Computed properties of Li2InAlSSe3 (P1)

Li2InAlSSe3 was derived from Cu2InAlSSe3 (P1) by replacing Cu by Li.

How was it computed?
The geometry is from HSE06 (VASP, 520 eV cutoff). Values from r2SCAN (VASP) and the machine-learned potential PET-OMAD-S follow a separate relaxation.

Computing times, on virtual CPUs of a shared Intel Xeon server
Method | k-points | One run
HSE06 (VASP) | 2×2×2 | not given
r2SCAN (VASP) | 5×5×4 | not given
SCAN (GPAW) | 5×5×4 | 3.6 min on 4 CPUs
PBE0 (VASP) | 3×3×3 | not given
PET-OMAD-S | n/a | under 1 s on 1 CPU
One run is the wall time to compute the 8-atom cell from scratch, at fixed geometry with those k-points, plus any analysis of its bands, orbitals and charges, which differs between methods. Semilocal runs correct the energies, forces and stresses of HSE06 (VASP) for a coarse k-mesh, and a single run's time leaves them out.

The formation energy's elemental references include the S8 molecule. Optical values are for the mean permittivity over polarisations, from direct transitions, broadened by 0.1 eV or more, and lack excitons, local fields and phonons. They have a k-mesh of their own (8×8×6), which can leave them a few per cent off. For HSE06 they come from its own bands, often on a coarser mesh. The onset of absorption is not the band gap. In tests on known crystals, it was typically 23% too low in PBEsol and 8% too low in r2SCAN, but 9% too high with the hybrid HSE06. In tests on transparent crystals, the index at 589 nm was typically 11% too high in PBEsol and 6% too high in r2SCAN, and 3 or 4% off with the hybrid HSE06. The HSE06 k-mesh is coarse, which can put its gap about 0.1 eV off.

Where are the atoms?
{"space_group": "P1 (No. 1)", "abc_angstrom": [5.82, 5.878, 6.891], "angles": [115.06, 114.46, 90.06], "sites": [["Al", "1a", 0.5234, 0.523, 0.0065], ["S", "1a", 0.6355, 0.6324, 0.775], ["Li", "1a", 0.0012, 0.0024, 0.0001], ["Li", "1a", 0.2876, 0.764, 0.5254], ["Se", "1a", 0.3924, 0.8718, 0.2476], ["Se", "1a", 0.8843, 0.4063, 0.2481], ["Se", "1a", 0.1684, 0.1611, 0.7753], ["In", "1a", 0.7658, 0.273, 0.5127]]}

What does the calculation predict?
Band gap (eV): HSE06 gives 3.40, r2SCAN gives 2.89
Formation energy (eV/atom): HSE06 gives −1.157, r2SCAN gives −1.205, PET-OMAD-S gives −0.988
Volume per atom (Å³): HSE06 gives 23.74, r2SCAN gives 23.75, PET-OMAD-S gives 23.41
Onset of strong absorption (10 per μm), in eV: HSE06 gives 4.10, r2SCAN gives 3.47
Reflectance at 589 nm (%): HSE06 gives 15.2, r2SCAN gives 17.3

In HSE06 the gap is direct; the valence edge is mainly Se p; the conduction edge is mainly In s, Se s and Se p.

What is known of its stability?
At 0 K, PET-OMAD-S finds no imaginary vibration in a supercell of 64 atoms.